Tetragonal KRbSiAs2 from first principles

This crystal was built from KNaSiN2 (Cm; itself made from K2CN2 by substitution) by replacing Na by Rb, then replacing N by As.

VASP relaxed the cell in PBEsol, with PBE PAW potentials (Si, K_sv, As, Rb_sv), a 520 eV cutoff, Gaussian smearing of 0.02 eV. That geometry also served for the hybrid PBE0 (PySCF). A copy was also relaxed with the machine-learned potential PET-OMat-S+D3(BJ).

Computing times, on virtual CPUs of a shared server
Method | k-points | One run
PBEsol (VASP) | 6×6×6 | not given
r2SCAN (GPAW) | 6×6×6 | 7.4 min on 4 CPUs
PBE0 (PySCF) | 3×3×3 | not given
PET-OMat-S+D3(BJ) | n/a | under 1 s on 1 CPU
One run is the wall time to compute the 5-atom cell from scratch, at fixed geometry with those k-points, plus any analysis of its bands, orbitals and charges, which differs between methods.

Property | Method and value
Band gap (eV) | PBEsol gives 0.75, PBE0 gives 2.15
Formation energy (eV/atom) | PBEsol gives −0.134, PET-OMat-S+D3(BJ) gives −0.135
Volume per atom (Å³) | PBEsol gives 37.68, PET-OMat-S+D3(BJ) gives 37.27
Harmonic-mean electron mass (m_e) | PBEsol gives 0.324
Harmonic-mean hole mass (m_e) | PBEsol gives 0.73

In PBEsol the gap is indirect; the valence edge is mainly As p; the conduction edge is mainly As p and As s. Local-orbital PBE in the program SIESTA disagrees on the formation energy, giving −0.275 eV/atom.

At 0 K, PBEsol finds a vibration that is very soft or unstable.

data_KRbSiAs2
_symmetry_space_group_name_H-M 'I4mm'
_symmetry_Int_Tables_number 107
_cell_length_a 4.937
_cell_length_b 4.937
_cell_length_c 15.459
_cell_angle_alpha 90
_cell_angle_beta 90
_cell_angle_gamma 90
loop_
_atom_site_label
_atom_site_fract_x
_atom_site_fract_y
_atom_site_fract_z
As1 0 0 0.8602
As2 0 0 0.1382
Rb1 0 0 0.3621
Si1 0 0 0.999
K1 0 0 0.6404